Relaxed structures: CuInSiO4

In CuInSiO4 at 3 GPa, every In atom was replaced by Al or Sc. Each began in the structure of CuInSiO4, and the atoms and the lattice relaxed at 3 GPa within its symmetry.

CuInSiO4 (I212121), at 3 GPa, relaxed in PBEsol (GPAW):
{"group": "I2_12_12_1", "cell": {"a": 5.955, "b": 6.944, "c": 7.748}, "sites": [["Cu", "4c", 0, 0.25, 0.8385], ["In", "4a", 0.1288, 0.5, 0.25], ["O", "8d", 0.0155, 0.0309, 0.005], ["O", "8d", 0.2318, 0.2166, 0.3163], ["Si", "4b", 0.25, 0.0972, 0.5]]}

CuInSiO4 (I212121), at 3 GPa, relaxed in AM05 (SIESTA):
{"group": "I2_12_12_1", "cell": {"a": 5.908, "b": 6.985, "c": 7.714}, "sites": [["Cu", "4c", 0, 0.25, 0.8324], ["In", "4a", 0.1304, 0.5, 0.25], ["O", "8d", 0.0101, 0.0293, 0.9979], ["O", "8d", 0.2245, 0.2089, 0.3136], ["Si", "4b", 0.25, 0.0944, 0.5]]}

CuAlSiO4 (I212121), at 3 GPa, relaxed in r2SCAN (VASP):
{"group": "I2_12_12_1", "cell": {"a": 6.631, "b": 6.685, "c": 6.704}, "sites": [["Al", "4c", 0, 0.25, 0.3528], ["Cu", "4a", 0.1468, 0, 0.75], ["O", "8d", 0.0487, 0.458, 0.5065], ["O", "8d", 0.2151, 0.2591, 0.1949], ["Si", "4b", 0.25, 0.4006, 0]]}

CuAlSiO4 (I212121), at 3 GPa, relaxed in PBEsol (GPAW):
{"group": "I2_12_12_1", "cell": {"a": 6.657, "b": 6.713, "c": 6.713}, "sites": [["Al", "4b", 0.25, 0.3961, 0.5], ["Cu", "4a", 0.0984, 0, 0.75], ["O", "8d", 0.0328, 0.447, 0.009], ["O", "8d", 0.204, 0.241, 0.2907], ["Si", "4c", 0, 0.25, 0.1512]]}

CuAlSiO4 (I212121), at 3 GPa, relaxed in AM05 (SIESTA):
{"group": "I2_12_12_1", "cell": {"a": 6.541, "b": 6.74, "c": 6.753}, "sites": [["Al", "4c", 0, 0.25, 0.3481], ["Cu", "4a", 0.1502, 0, 0.75], ["O", "8d", 0.0414, 0.4592, 0.5034], ["O", "8d", 0.2241, 0.2629, 0.197], ["Si", "4b", 0.25, 0.4039, 0]]}

CuScSiO4 (I212121), at 3 GPa, relaxed in r2SCAN (VASP):
{"group": "I2_12_12_1", "cell": {"a": 6.086, "b": 6.743, "c": 7.652}, "sites": [["Cu", "4c", 0, 0.25, 0.6674], ["O", "8d", 0.0248, 0.471, 0.4949], ["O", "8d", 0.2273, 0.2749, 0.1833], ["Sc", "4a", 0.1, 0, 0.25], ["Si", "4b", 0.25, 0.3991, 0]]}

CuScSiO4 (I212121), at 3 GPa, relaxed in PBEsol (GPAW):
{"group": "I2_12_12_1", "cell": {"a": 6.063, "b": 6.678, "c": 7.676}, "sites": [["Cu", "4c", 0, 0.25, 0.6707], ["O", "8d", 0.0202, 0.47, 0.4953], ["O", "8d", 0.2243, 0.2767, 0.1864], ["Sc", "4a", 0.0964, 0, 0.25], ["Si", "4b", 0.25, 0.4002, 0]]}

CuScSiO4 (I212121), at 3 GPa, relaxed in AM05 (SIESTA):
{"group": "I2_12_12_1", "cell": {"a": 6.1, "b": 6.635, "c": 7.656}, "sites": [["Cu", "4c", 0, 0.25, 0.6745], ["O", "8d", 0.0205, 0.4718, 0.4972], ["O", "8d", 0.222, 0.2775, 0.1879], ["Sc", "4a", 0.0916, 0, 0.25], ["Si", "4b", 0.25, 0.3994, 0]]}
